Relaxed structures: BaTa2O6

In BaTa2O6, a fraction x of the Ta atoms was replaced by Sb. Every composition used one cell of 9 atoms with 2 of these sites, and the atoms and the lattice relaxed.

BaTa2O6 (P-31m), relaxed in HSE06 (VASP):
{"group": "P-31m", "cell": {"a": 5.347, "c": 5.695}, "sites": [["Ba", "1a", 0, 0, 0], ["O", "6k", 0, 0.3938, 0.3046], ["Ta", "2d", "1/3", "2/3", 0.5]]}

BaTa2O6 (P-31m), relaxed in PBEsol (VASP):
{"group": "P-31m", "cell": {"a": 5.34, "c": 5.626}, "sites": [["Ba", "1a", 0, 0, 0], ["O", "6k", 0, 0.3921, 0.3009], ["Ta", "2d", "1/3", "2/3", 0.5]]}

BaTa2O6 (P-31m), relaxed in LDA (GPAW):
{"group": "P-31m", "cell": {"a": 5.294, "c": 5.557}, "sites": [["Ba", "1a", 0, 0, 0], ["O", "6k", 0, 0.3945, 0.2999], ["Ta", "2d", "1/3", "2/3", 0.5]]}

BaTa2O6 (P-31m), relaxed in TM (VASP):
{"group": "P-31m", "cell": {"a": 5.359, "c": 5.635}, "sites": [["Ba", "1a", 0, 0, 0], ["O", "6k", 0, 0.3956, 0.2989], ["Ta", "2d", "1/3", "2/3", 0.5]]}

BaTaSbO6 (P312), relaxed in HSE06 (VASP):
{"group": "P312", "cell": {"a": 5.359, "c": 5.715}, "sites": [["Ba", "1a", 0, 0, 0], ["O", "6l", 0.0006, 0.3916, 0.306], ["Sb", "1d", "1/3", "2/3", 0.5], ["Ta", "1f", "2/3", "1/3", 0.5]]}

BaTaSbO6 (P312), relaxed in LDA (GPAW):
{"group": "P312", "cell": {"a": 5.312, "c": 5.586}, "sites": [["Ba", "1a", 0, 0, 0], ["O", "6l", 0.0005, 0.3924, 0.3017], ["Sb", "1d", "1/3", "2/3", 0.5], ["Ta", "1f", "2/3", "1/3", 0.5]]}

BaTaSbO6 (P312), relaxed in TM (VASP):
{"group": "P312", "cell": {"a": 5.37, "c": 5.677}, "sites": [["Ba", "1a", 0, 0, 0], ["O", "6l", 0.0005, 0.3924, 0.3011], ["Sb", "1d", "1/3", "2/3", 0.5], ["Ta", "1f", "2/3", "1/3", 0.5]]}

BaSb2O6 (P-31m), relaxed in HSE06 (VASP):
{"group": "P-31m", "cell": {"a": 5.319, "c": 5.802}, "sites": [["Ba", "1a", 0, 0, 0], ["O", "6k", 0, 0.3846, 0.308], ["Sb", "2d", "1/3", "2/3", 0.5]]}

BaSb2O6 (P-31m), relaxed in LDA (GPAW):
{"group": "P-31m", "cell": {"a": 5.27, "c": 5.696}, "sites": [["Ba", "1a", 0, 0, 0], ["O", "6k", 0, 0.3852, 0.3043], ["Sb", "2d", "1/3", "2/3", 0.5]]}

BaSb2O6 (P-31m), relaxed in TM (VASP):
{"group": "P-31m", "cell": {"a": 5.323, "c": 5.793}, "sites": [["Ba", "1a", 0, 0, 0], ["O", "6k", 0, 0.3846, 0.3039], ["Sb", "2d", "1/3", "2/3", 0.5]]}
